Magnetic moments of Sm4Co4Si5As2 (I4/mmm)

The starting structure is that of Co4Hf4Si7 (I4/mmm), with Hf replaced by Sm, and the Si on one of its sites replaced by As.

VASP relaxed the atoms and the lattice in PBE, with PBE PAW potentials (Si, Co, As, Sm_3), a 520 eV cutoff, Gaussian smearing of 0.1 eV and 5×5×5 k-points along the computed cell's own vectors. The spins are collinear and spin–orbit coupling is left out, so no moment has an orbital part. An atom's moment is the part within a sphere round it, so the atoms' moments needn't add up to the cell's.

Computing times, on virtual CPUs of a shared server
Method | k-points | Work | Runs | Total CPU time
PBE (VASP) | 5×5×5 | 1 cell of 30 atoms, relaxed | 4 | 8.3 h
A total includes any relaxation, mostly from another method's geometry, and further runs for band edges, spin states, other properties or references, whose cells and meshes can differ.

The 4f electrons of Sm are frozen in the core, as in Sm³⁺, so no computed moment includes theirs. By Hund's rules the free ion has 0.71 μB, from spin and orbit together, and a crystal's field can lower that. The PBE formation energy is against the pure elements, each relaxed by the same method, and has no fitted corrections. In a test on known compounds, such values lay typically 0.05 eV per atom from measured enthalpies, and over 0.18 in one case of ten. It doesn't show whether the crystal is stable against other compounds.

The crystal is tetragonal, I4/mmm (No. 139), with a = 13.754 Å, c = 5.311 Å. These and the sites are of the conventional cell, and the computed one has 30 atoms.

Element | Site | Position | Spin moment in PBE, without the 4f electrons of Sm (μB)
Si | 8h | 0.2860, 0.2860, 0 | 0.00
Si | 8j | 0.0864, 1/2, 0 | 0.00
Si | 4e | 0, 0, 0.2532 | 0.00
Co | 16k | 0.1416, 0.3584, 1/4 | 0.00
As | 8i | 0, 0.3005, 0 | 0.00
Sm | 8h | 0.1408, 0.1408, 0 | 0.00
Sm | 8j | 0, 0.2017, 1/2 | 0.00

Property | Method and value
Net spin moment of the 30-atom cell, without the 4f electrons of Sm | PBE gives 0.00 μB
Formation energy | PBE gives −0.588 eV/atom
Volume | PBE gives 16.74 Å³ per atom

In PBE the state given has no atom with a moment of 0.1 μB or more, and no gap or one of under 0.1 eV. Its spins started with sizes of 2.5 μB on Co. The crystal was first relaxed from a start with parallel spins, and two other patterns of signs were then tried at that geometry. Both ended with much the same moments as the first. An order that wasn't tried may lie lower. The relaxation kept the symmetry of the atoms and their starting spins. Any distortions of under 0.02 Å were then averaged out.